Relaxed structures: RbNa2Bi

In RbNa2Bi, every Na atom was replaced by Li, K or Cs. Each began in the structure of RbNa2Bi, and the atoms and the lattice relaxed within its symmetry.

RbNa2Bi (Fm-3m), relaxed in HSE06 (VASP):
{"group": "Fm-3m", "cell": {"a": 8.024}, "sites": [["Bi", "4b", 0, 0, 0.5], ["Na", "8c", 0.25, 0.25, 0.25], ["Rb", "4a", 0, 0, 0]]}

RbNa2Bi (Fm-3m), relaxed in r2SCAN+D3(BJ) (GPAW):
{"group": "Fm-3m", "cell": {"a": 7.915}, "sites": [["Bi", "4b", 0, 0, 0.5], ["Na", "8c", 0.25, 0.25, 0.25], ["Rb", "4a", 0, 0, 0]]}

RbLi2Bi (Fm-3m), relaxed in PBEsol (VASP):
{"group": "Fm-3m", "cell": {"a": 7.457}, "sites": [["Bi", "4b", 0, 0, 0.5], ["Li", "8c", 0.25, 0.25, 0.25], ["Rb", "4a", 0, 0, 0]]}

RbLi2Bi (Fm-3m), relaxed in r2SCAN (VASP):
{"group": "Fm-3m", "cell": {"a": 7.542}, "sites": [["Bi", "4b", 0, 0, 0.5], ["Li", "8c", 0.25, 0.25, 0.25], ["Rb", "4a", 0, 0, 0]]}

RbLi2Bi (Fm-3m), relaxed in LDA (Quantum ESPRESSO):
{"group": "Fm-3m", "cell": {"a": 7.328}, "sites": [["Bi", "4b", 0, 0, 0.5], ["Li", "8c", 0.25, 0.25, 0.25], ["Rb", "4a", 0, 0, 0]]}

RbLi2Bi (Fm-3m), relaxed in r2SCAN+D3(BJ) (GPAW):
{"group": "Fm-3m", "cell": {"a": 7.466}, "sites": [["Bi", "4b", 0, 0, 0.5], ["Li", "8c", 0.25, 0.25, 0.25], ["Rb", "4a", 0, 0, 0]]}

RbK2Bi (Fm-3m), relaxed in HSE06 (VASP):
{"group": "Fm-3m", "cell": {"a": 8.725}, "sites": [["Bi", "4b", 0, 0, 0.5], ["K", "8c", 0.25, 0.25, 0.25], ["Rb", "4a", 0, 0, 0]]}

RbK2Bi (Fm-3m), relaxed in LDA (Quantum ESPRESSO):
{"group": "Fm-3m", "cell": {"a": 8.401}, "sites": [["Bi", "4b", 0, 0, 0.5], ["K", "8c", 0.25, 0.25, 0.25], ["Rb", "4a", 0, 0, 0]]}

RbK2Bi (Fm-3m), relaxed in r2SCAN+D3(BJ) (GPAW):
{"group": "Fm-3m", "cell": {"a": 8.556}, "sites": [["Bi", "4b", 0, 0, 0.5], ["K", "8c", 0.25, 0.25, 0.25], ["Rb", "4a", 0, 0, 0]]}

RbCs2Bi (Fm-3m), unstable to distortion according to a learned potential, relaxed in PBEsol (VASP):
{"group": "Fm-3m", "cell": {"a": 9.178}, "sites": [["Bi", "4b", 0, 0, 0.5], ["Cs", "8c", 0.25, 0.25, 0.25], ["Rb", "4a", 0, 0, 0]]}

RbCs2Bi (Fm-3m), unstable to distortion according to a learned potential, relaxed in r2SCAN (VASP):
{"group": "Fm-3m", "cell": {"a": 9.331}, "sites": [["Bi", "4b", 0, 0, 0.5], ["Cs", "8c", 0.25, 0.25, 0.25], ["Rb", "4a", 0, 0, 0]]}

RbCs2Bi (Fm-3m), unstable to distortion according to a learned potential, relaxed in LDA (Quantum ESPRESSO):
{"group": "Fm-3m", "cell": {"a": 8.933}, "sites": [["Bi", "4b", 0, 0, 0.5], ["Cs", "8c", 0.25, 0.25, 0.25], ["Rb", "4a", 0, 0, 0]]}

RbCs2Bi (Fm-3m), unstable to distortion according to a learned potential, relaxed in r2SCAN+D3(BJ) (GPAW):
{"group": "Fm-3m", "cell": {"a": 9.226}, "sites": [["Bi", "4b", 0, 0, 0.5], ["Cs", "8c", 0.25, 0.25, 0.25], ["Rb", "4a", 0, 0, 0]]}
